Computed properties of Ag6ZnSi (Pmm2)

The starting structure is that of Ag3In (P-6m2), with In replaced by equal parts of Zn and Si in one ordered arrangement.

The DFT code relaxed the cell in PBE, with the DFT code's soft PAW datasets, plane waves to 420 eV, Gaussian smearing of 0.1 eV. A copy was also relaxed with the machine-learned potential PET-OMat-S and r2SCAN.

Computing times, on virtual CPUs of a shared Intel Xeon (Granite Rapids) server
Method | k-points | One run
PBE | 14×5×8 | 3 min on 2 CPUs
r2SCAN | 14×5×8 | 1.9 min on 2 CPUs
PET-OMat-S | n/a | under 1 s on 1 CPU
One run is the wall time to compute the 8-atom cell from scratch, at fixed geometry with those k-points, plus any analysis of its bands, orbitals and charges, which differs between methods.

The density of states is a broadened average over interpolated bands, and can be 20% or more from the value at the Fermi level itself. The k-mesh alone can make changes of about 3% in the density of states, so its trend here is hardly resolved.

data_Ag6ZnSi
_symmetry_space_group_name_H-M 'Pmm2'
_symmetry_Int_Tables_number 25
_cell_length_a 2.95
_cell_length_b 9.141
_cell_length_c 5.074
_cell_angle_alpha 90
_cell_angle_beta 90
_cell_angle_gamma 90
loop_
_atom_site_label
_atom_site_fract_x
_atom_site_fract_y
_atom_site_fract_z
Si1 0 0 0.9879
Zn1 0.5 0 0.507
Ag1 0 0.5 0.0037
Ag2 0.5 0.2334 0.1665
Ag3 0.5 0.5 0.5016
Ag4 0 0.2393 0.6667

At 0 K, PBE finds no imaginary vibration at the zone centre, though PET-OMat-S finds it unstable, with imaginary vibration in a supercell of 64 atoms (down to 48i cm⁻¹). In PBE it is unstable against its elements.

Property | Method and value
Formation energy (eV/atom) | PBE gives 0.061, PET-OMat-S gives 0.055, r2SCAN gives 0.094
Volume per atom (Å³) | PBE gives 17.10, PET-OMat-S gives 17.11, r2SCAN gives 16.59
Bulk modulus (GPa) | PBE gives 92, PET-OMat-S gives 86
Density of states at E_F (states/eV per atom) | PBE gives 0.25, r2SCAN gives 0.23
Shear modulus (GPa) | PBE gives 27, PET-OMat-S gives 22
Highest phonon at Γ (cm⁻¹) | PBE gives 233, PET-OMat-S gives 225

It has no band gap in PBE.